Orthorhombic TaV3CN from first principles

TaV3CN was built from TaMo3CN (Imm2; itself made from Mo2N by substitution) by replacing Mo by V.

How was it computed?
Our DFT code relaxed the cell in r2SCAN, with our DFT code's soft PAW datasets, plane waves to 500 eV, Gaussian smearing of 0.1 eV. A copy was also relaxed with PBEsol (our DFT code).

Computing times, on virtual CPUs of a shared AMD EPYC server
Method | k-points | One run
r2SCAN (our DFT code) | 12×12×12 | 96 s on 1 CPU
PBEsol (our DFT code) | 12×12×12 | 70 s on 1 CPU
OFR2 (VASP) | 12×12×12 | not given
r2SCAN+SOC (our DFT code) | 12×12×12 | 2.6 min on 2 CPUs
HSE06 (our DFT code) | 10×10×10 | 53 s on 8 CPUs
HSEsol+SOC (our DFT code) | 10×10×10 | 4.7 min on 16 CPUs
One run is the wall time to compute the 6-atom cell from scratch, at fixed geometry with those k-points, plus any analysis of its bands, orbitals and charges, which differs between methods.

The formation energy's elemental references include diamond-cubic C. The plasma energy is the unscreened one, from the bands' slopes on the Fermi surface, which was sampled on a fine grid of its own, and not on the k-mesh. It is not the plasmon's energy, which is shifted by transitions between bands. Among metals that have been measured, Drude fits to optical data mostly come within 10% of such values for simple and noble metals. They are up to about 40% lower for transition metals and their compounds, and lower still for strongly correlated ones. The mean over directions is a root mean square. Spin-orbit coupling can matter with Ta: in tests on metals with 5d elements, it lowered the plasma energy by 5% typically and 17% at most. The product ρλ of resistivity and mean free path follows from the Fermi surface alone, which was sampled on a fine grid of its own, and not on the k-mesh. It assumes one mean free path λ for all electrons, and gives neither ρ nor λ by itself. The smaller it is, the less resistivity a thin film's or wire's surfaces add. As a guide to real films it is rough: among metals that have been measured, fits to resistivity against thickness match it for some, and are larger for most, at times tenfold. The mean over directions is a harmonic one. Spin-orbit coupling can matter with Ta: in tests on W and Pt, it raised ρλ by 10 to 25%.

Where are the atoms?
The crystal is orthorhombic (Imm2). Its primitive cell in JSON:
{"lattice_angstrom": [[-1.959, 2.14, 4.2211], [1.959, -2.14, 4.2211], [1.959, 2.14, -4.2211]], "species": ["C", "N", "V", "V", "V", "Ta"], "fractional": [[0.4935, 0.4935, 0.0], [0.7502, 0.2502, 0.5], [0.5235, 0.0235, 0.5], [0.2575, 0.2575, 0.0], [0.7306, 0.7306, 0.0], [0.9947, 0.4947, 0.5]]}

What does the calculation predict?
Property | Method and value
Formation energy (eV/atom) | r2SCAN gives −0.700, PBEsol gives −0.691
Volume per atom (Å³) | r2SCAN gives 11.80, PBEsol gives 11.57
Drude plasma energy (mean over directions), in eV | r2SCAN gives 3.47, PBEsol gives 3.47
Resistivity times mean free path, ρλ (mean over directions), in 10⁻¹⁶ Ω m² | r2SCAN gives 12.3, PBEsol gives 11.8

It has no band gap in r2SCAN, and the states at the Fermi level are mainly V d. It has none in HSE06 or HSEsol+SOC either.

What is known of its stability?
At 0 K, PBEsol finds an imaginary vibration in a supercell of 384 atoms, which may only come from too few k-points.